Relaxed structures: Ga4Al3P2As5

In Ga4Al3P2As5, every P atom was replaced by N or Sb. Each began in the structure of Ga4Al3P2As5, and the atoms and the lattice relaxed within its symmetry.

Ga4Al3P2As5 (Imm2), relaxed in r2SCAN (VASP):
{"group": "Imm2", "cell": {"a": 3.97, "b": 3.97, "c": 39.231}, "sites": [["Al", "2b", 0, 0.5, 0.4315], ["Al", "2b", 0, 0.5, 0.7128], ["Al", "2b", 0, 0.5, 0.8586], ["As", "2a", 0, 0, 0.2491], ["As", "2a", 0, 0, 0.3951], ["As", "2a", 0, 0, 0.5358], ["As", "2a", 0, 0, 0.6764], ["As", "2a", 0, 0, 0.8222], ["Ga", "2b", 0, 0.5, 0.1399], ["Ga", "2b", 0, 0.5, 0.2857], ["Ga", "2b", 0, 0.5, 0.5721], ["Ga", "2b", 0, 0.5, 0.9995], ["P", "2a", 0, 0, 0.106], ["P", "2a", 0, 0, 0.9654]]}

Ga4Al3Sb2As5 (Imm2), relaxed in PBEsol (VASP):
{"group": "Imm2", "cell": {"a": 4.112, "b": 4.112, "c": 40.478}, "sites": [["Al", "2b", 0, 0.5, 0.1462], ["Al", "2b", 0, 0.5, 0.2828], ["Al", "2b", 0, 0.5, 0.5776], ["As", "2a", 0, 0, 0.112], ["As", "2a", 0, 0, 0.2488], ["As", "2a", 0, 0, 0.6802], ["As", "2a", 0, 0, 0.8168], ["As", "2a", 0, 0, 0.964], ["Ga", "2b", 0, 0.5, 0.4298], ["Ga", "2b", 0, 0.5, 0.7145], ["Ga", "2b", 0, 0.5, 0.8512], ["Ga", "2b", 0, 0.5, 0.9982], ["Sb", "2a", 0, 0, 0.3905], ["Sb", "2a", 0, 0, 0.5375]]}
